Relaxed structures: SrBaCu2As2

In SrBaCu2As2, every Ba atom was replaced by Zn, Hg or Pb. Each began in the structure of SrBaCu2As2, and the atoms and the lattice relaxed within its symmetry.

SrBaCu2As2 (P-3m1), relaxed in LDA (Quantum ESPRESSO):
{"group": "P-3m1", "cell": {"a": 4.195, "c": 8.716}, "sites": [["As", "2d", "1/3", "2/3", 0.7625], ["Ba", "1b", 0, 0, 0.5], ["Cu", "2d", "1/3", "2/3", 0.2367], ["Sr", "1a", 0, 0, 0]]}

SrBaCu2As2 (P-3m1), relaxed in BEEF-vdW (VASP):
{"group": "P-3m1", "cell": {"a": 4.375, "c": 8.907}, "sites": [["As", "2d", "1/3", "2/3", 0.7603], ["Ba", "1b", 0, 0, 0.5], ["Cu", "2d", "1/3", "2/3", 0.2372], ["Sr", "1a", 0, 0, 0]]}

SrBaCu2As2 (P-3m1), relaxed in HSE12 (our DFT code):
{"group": "P-3m1", "cell": {"a": 4.334, "c": 8.809}, "sites": [["As", "2d", "1/3", "2/3", 0.7606], ["Ba", "1b", 0, 0, 0.5], ["Cu", "2d", "1/3", "2/3", 0.2361], ["Sr", "1a", 0, 0, 0]]}

SrZnCu2As2 (P-3m1), unstable to distortion according to a learned potential, relaxed in PBEsol (our DFT code):
{"group": "P-3m1", "cell": {"a": 4.119, "c": 7.259}, "sites": [["As", "2d", "1/3", "2/3", 0.7333], ["Cu", "2d", "1/3", "2/3", 0.366], ["Sr", "1a", 0, 0, 0], ["Zn", "1b", 0, 0, 0.5]]}

SrZnCu2As2 (P-3m1), unstable to distortion according to a learned potential, relaxed in BEEF-vdW (VASP):
{"group": "P-3m1", "cell": {"a": 4.23, "c": 7.432}, "sites": [["As", "2d", "1/3", "2/3", 0.7347], ["Cu", "2d", "1/3", "2/3", 0.3631], ["Sr", "1a", 0, 0, 0], ["Zn", "1b", 0, 0, 0.5]]}

SrZnCu2As2 (P-3m1), unstable to distortion according to a learned potential, relaxed in r2SCAN+SOC (our DFT code):
{"group": "P-3m1", "cell": {"a": 4.146, "c": 7.369}, "sites": [["As", "2d", "1/3", "2/3", 0.7317], ["Cu", "2d", "1/3", "2/3", 0.3681], ["Sr", "1a", 0, 0, 0], ["Zn", "1b", 0, 0, 0.5]]}

SrZnCu2As2 (P-3m1), unstable to distortion according to a learned potential, relaxed in HSE06 (our DFT code):
{"group": "P-3m1", "cell": {"a": 4.177, "c": 7.37}, "sites": [["As", "2d", "1/3", "2/3", 0.7319], ["Cu", "2d", "1/3", "2/3", 0.3635], ["Sr", "1a", 0, 0, 0], ["Zn", "1b", 0, 0, 0.5]]}

SrHgCu2As2 (P-3m1), unstable to distortion according to a learned potential, relaxed in PBEsol (our DFT code):
{"group": "P-3m1", "cell": {"a": 4.176, "c": 7.665}, "sites": [["As", "2d", "1/3", "2/3", 0.7456], ["Cu", "2d", "1/3", "2/3", 0.3176], ["Hg", "1b", 0, 0, 0.5], ["Sr", "1a", 0, 0, 0]]}

SrHgCu2As2 (P-3m1), unstable to distortion according to a learned potential, relaxed in BEEF-vdW (VASP):
{"group": "P-3m1", "cell": {"a": 4.28, "c": 8.043}, "sites": [["As", "2d", "1/3", "2/3", 0.7488], ["Cu", "2d", "1/3", "2/3", 0.3023], ["Hg", "1b", 0, 0, 0.5], ["Sr", "1a", 0, 0, 0]]}

SrHgCu2As2 (P-3m1), unstable to distortion according to a learned potential, relaxed in r2SCAN+SOC (our DFT code):
{"group": "P-3m1", "cell": {"a": 4.197, "c": 7.84}, "sites": [["As", "2d", "1/3", "2/3", 0.7454], ["Cu", "2d", "1/3", "2/3", 0.3168], ["Hg", "1b", 0, 0, 0.5], ["Sr", "1a", 0, 0, 0]]}

SrHgCu2As2 (P-3m1), unstable to distortion according to a learned potential, relaxed in HSE06 (our DFT code):
{"group": "P-3m1", "cell": {"a": 4.245, "c": 7.702}, "sites": [["As", "2d", "1/3", "2/3", 0.7435], ["Cu", "2d", "1/3", "2/3", 0.3213], ["Hg", "1b", 0, 0, 0.5], ["Sr", "1a", 0, 0, 0]]}

SrPbCu2As2 (P-3m1), relaxed in LDA (Quantum ESPRESSO):
{"group": "P-3m1", "cell": {"a": 4.109, "c": 8.404}, "sites": [["As", "2d", "1/3", "2/3", 0.7579], ["Cu", "2d", "1/3", "2/3", 0.2672], ["Pb", "1b", 0, 0, 0.5], ["Sr", "1a", 0, 0, 0]]}

SrPbCu2As2 (P-3m1), relaxed in BEEF-vdW (VASP):
{"group": "P-3m1", "cell": {"a": 4.285, "c": 8.635}, "sites": [["As", "2d", "1/3", "2/3", 0.757], ["Cu", "2d", "1/3", "2/3", 0.2637], ["Pb", "1b", 0, 0, 0.5], ["Sr", "1a", 0, 0, 0]]}

SrPbCu2As2 (P-3m1), relaxed in r2SCAN+SOC (our DFT code):
{"group": "P-3m1", "cell": {"a": 4.189, "c": 8.63}, "sites": [["As", "2d", "1/3", "2/3", 0.7566], ["Cu", "2d", "1/3", "2/3", 0.2664], ["Pb", "1b", 0, 0, 0.5], ["Sr", "1a", 0, 0, 0]]}

SrPbCu2As2 (P-3m1), relaxed in HSE12 (our DFT code):
{"group": "P-3m1", "cell": {"a": 4.26, "c": 8.414}, "sites": [["As", "2d", "1/3", "2/3", 0.7519], ["Cu", "2d", "1/3", "2/3", 0.2656], ["Pb", "1b", 0, 0, 0.5], ["Sr", "1a", 0, 0, 0]]}

SrPbCu2As2 (P-3m1), relaxed in HSE06 (our DFT code):
{"group": "P-3m1", "cell": {"a": 4.249, "c": 8.468}, "sites": [["As", "2d", "1/3", "2/3", 0.7529], ["Cu", "2d", "1/3", "2/3", 0.2655], ["Pb", "1b", 0, 0, 0.5], ["Sr", "1a", 0, 0, 0]]}

SrPbCu2As2 (P-3m1), held on the lattice of SrBaCu2As2, relaxed in r2SCAN (our DFT code):
{"group": "P-3m1", "cell": {"a": 4.29, "c": 8.91}, "sites": [["As", "2d", "1/3", "2/3", 0.7543], ["Cu", "2d", "1/3", "2/3", 0.2639], ["Pb", "1b", 0, 0, 0.5], ["Sr", "1a", 0, 0, 0]]}

SrPbCu2As2 (P-3m1), held on the lattice of SrBaCu2As2, relaxed in PBEsol (our DFT code):
{"group": "P-3m1", "cell": {"a": 4.242, "c": 8.802}, "sites": [["As", "2d", "1/3", "2/3", 0.7545], ["Cu", "2d", "1/3", "2/3", 0.2651], ["Pb", "1b", 0, 0, 0.5], ["Sr", "1a", 0, 0, 0]]}

SrPbCu2As2 (P-3m1), held on the lattice of SrBaCu2As2, relaxed in BEEF-vdW (VASP):
{"group": "P-3m1", "cell": {"a": 4.375, "c": 8.907}, "sites": [["As", "2d", "1/3", "2/3", 0.7555], ["Cu", "2d", "1/3", "2/3", 0.2623], ["Pb", "1b", 0, 0, 0.5], ["Sr", "1a", 0, 0, 0]]}

SrPbCu2As2 (P-3m1), held on the lattice of SrBaCu2As2, relaxed in r2SCAN+SOC (our DFT code):
{"group": "P-3m1", "cell": {"a": 4.291, "c": 8.904}, "sites": [["As", "2d", "1/3", "2/3", 0.7552], ["Cu", "2d", "1/3", "2/3", 0.2642], ["Pb", "1b", 0, 0, 0.5], ["Sr", "1a", 0, 0, 0]]}

SrPbCu2As2 (P-3m1), held on the lattice of SrBaCu2As2, relaxed in HSE06 (our DFT code):
{"group": "P-3m1", "cell": {"a": 4.332, "c": 8.829}, "sites": [["As", "2d", "1/3", "2/3", 0.7514], ["Cu", "2d", "1/3", "2/3", 0.2642], ["Pb", "1b", 0, 0, 0.5], ["Sr", "1a", 0, 0, 0]]}
